Relaxed structures: PtNi3Ge2Si2

Biaxial strain was applied to PtNi3Ge2Si2 in the (001) plane. Positive strain is tensile. The atoms and the rest of the lattice relaxed, so that the only stress is the imposed one.

PtNi3Ge2Si2 (P4mm), -1% biaxial strain in the (001) plane, relaxed in PBE (GPAW):
{"group": "P4mm", "cell": {"a": 3.276, "c": 9.868}, "sites": [["Ge", "1a", 0, 0, 0.5877], ["Ge", "1b", 0.5, 0.5, 0.4232], ["Ni", "1a", 0, 0, 0.3307], ["Ni", "1a", 0, 0, 0.8356], ["Ni", "1b", 0.5, 0.5, 0.6793], ["Pt", "1b", 0.5, 0.5, 0.1618], ["Si", "1a", 0, 0, 0.071], ["Si", "1b", 0.5, 0.5, 0.9107]]}

PtNi3Ge2Si2 (P4mm), -2% biaxial strain in the (001) plane, relaxed in PBE (GPAW) (doubtful):
{"group": "P4mm", "cell": {"a": 3.243, "c": 9.952}, "sites": [["Ge", "1a", 0, 0, 0.5882], ["Ge", "1b", 0.5, 0.5, 0.423], ["Ni", "1a", 0, 0, 0.3312], ["Ni", "1a", 0, 0, 0.8358], ["Ni", "1b", 0.5, 0.5, 0.6801], ["Pt", "1b", 0.5, 0.5, 0.1616], ["Si", "1a", 0, 0, 0.0695], ["Si", "1b", 0.5, 0.5, 0.9106]]}

PtNi3Ge2Si2 (P4mm), -3% biaxial strain in the (001) plane, relaxed in PBE (GPAW) (doubtful):
{"group": "P4mm", "cell": {"a": 3.21, "c": 10.041}, "sites": [["Ge", "1a", 0, 0, 0.5886], ["Ge", "1b", 0.5, 0.5, 0.4229], ["Ni", "1a", 0, 0, 0.3317], ["Ni", "1a", 0, 0, 0.8359], ["Ni", "1b", 0.5, 0.5, 0.6811], ["Pt", "1b", 0.5, 0.5, 0.1615], ["Si", "1a", 0, 0, 0.0677], ["Si", "1b", 0.5, 0.5, 0.9106]]}

PtNi3Ge2Si2 (P4mm), -3% biaxial strain in the (001) plane, other dimensions held, relaxed in PBE (GPAW) (doubtful):
{"group": "P4mm", "cell": {"a": 3.21, "c": 9.789}, "sites": [["Ge", "1a", 0, 0, 0.587], ["Ge", "1b", 0.5, 0.5, 0.4246], ["Ni", "1a", 0, 0, 0.3309], ["Ni", "1a", 0, 0, 0.834], ["Ni", "1b", 0.5, 0.5, 0.68], ["Pt", "1b", 0.5, 0.5, 0.1635], ["Si", "1a", 0, 0, 0.0688], ["Si", "1b", 0.5, 0.5, 0.9112]]}
